Relaxed structures: GaAl5N6

In GaAl5N6, every N atom was replaced by P or As. Each began in the structure of GaAl5N6, and the atoms and the lattice relaxed within its symmetry.

GaAl5P6 (P3m1), relaxed in PBEsol (VASP):
{"group": "P3m1", "cell": {"a": 3.857, "c": 19.015}, "sites": [["Al", "1b", "1/3", "2/3", 0.0007], ["Al", "1b", "1/3", "2/3", 0.3344], ["Al", "1c", "2/3", "1/3", 0.1675], ["Al", "1c", "2/3", "1/3", 0.5011], ["Al", "1c", "2/3", "1/3", 0.8338], ["Ga", "1b", "1/3", "2/3", 0.6679], ["P", "1b", "1/3", "2/3", 0.1256], ["P", "1b", "1/3", "2/3", 0.4593], ["P", "1b", "1/3", "2/3", 0.7923], ["P", "1c", "2/3", "1/3", 0.2925], ["P", "1c", "2/3", "1/3", 0.6261], ["P", "1c", "2/3", "1/3", 0.9588]]}

GaAl5As6 (P3m1), relaxed in PBEsol (VASP):
{"group": "P3m1", "cell": {"a": 4.006, "c": 19.765}, "sites": [["Al", "1b", "1/3", "2/3", 0.0008], ["Al", "1b", "1/3", "2/3", 0.3343], ["Al", "1c", "2/3", "1/3", 0.1676], ["Al", "1c", "2/3", "1/3", 0.5009], ["Al", "1c", "2/3", "1/3", 0.834], ["As", "1b", "1/3", "2/3", 0.1257], ["As", "1b", "1/3", "2/3", 0.4591], ["As", "1b", "1/3", "2/3", 0.7925], ["As", "1c", "2/3", "1/3", 0.2924], ["As", "1c", "2/3", "1/3", 0.6259], ["As", "1c", "2/3", "1/3", 0.9589], ["Ga", "1b", "1/3", "2/3", 0.668]]}
